HfZr4TaNbN7 (Cm)

This crystal was built from HfZr4Nb2N7 (C2/m; itself made from ZrN by substitution) by replacing 50% of the Nb by Ta in an ordered pattern.

We optimised the atoms and lattice with plane-wave PBE in VASP, keeping the symmetry. For comparison we relaxed it with the machine-learned potential PET-MAD-S 1.6.

Computing times, on virtual CPUs of a shared server
Method | k-points | One run
PBE (VASP) | 10×10×3 | 3.2 min on 8 CPUs
TPSS (VASP) | 10×10×3 | 5 min on 12 CPUs
PET-MAD-S 1.6 | n/a | under 1 s on 1 CPU
One run is the wall time to compute the 14-atom cell from scratch, at fixed geometry with those k-points, plus any analysis of its bands, orbitals and charges, which differs between methods.

The density of states is a broadened average over interpolated bands, and can be 20% or more from the value at the Fermi level itself. The k-mesh alone can make changes of about 3% in the density of states, so its trend here is hardly resolved.

data_HfZr4TaNbN7
_symmetry_space_group_name_H-M 'Cm'
_symmetry_Int_Tables_number 8
_cell_length_a 10.613
_cell_length_b 3.204
_cell_length_c 9.644
_cell_angle_alpha 90
_cell_angle_beta 95.55
_cell_angle_gamma 90
loop_
_atom_site_label
_atom_site_fract_x
_atom_site_fract_y
_atom_site_fract_z
N1 0.9996 0 0.9946
N2 0.7097 0 0.8589
N3 0.4353 0 0.7142
N4 0.1382 0 0.5713
N5 0.8625 0 0.4308
N6 0.5707 0 0.2885
N7 0.284 0 0.1418
Zr1 0.7833 0 0.6457
Zr2 0.2193 0 0.3555
Zr3 0.6386 0 0.0731
Zr4 0.356 0 0.93
Ta1 0.0752 0 0.7853
Nb1 0.9271 0 0.2125
Hf1 0.5006 0 0.4977

Method | Formation energy (eV/atom) | Volume per atom (Å³) | Bulk modulus (GPa) | Density of states within 0.4 eV of E_F (states/eV per atom)
PBE | −1.538 | 11.66 | n/a | 0.34
PET-MAD-S 1.6 | −1.707 | 11.69 | 224 | n/a

It has no band gap in PBE.

At 0 K, PET-MAD-S 1.6 finds it unstable, with imaginary vibration in a supercell of 56 atoms (down to 134i cm⁻¹).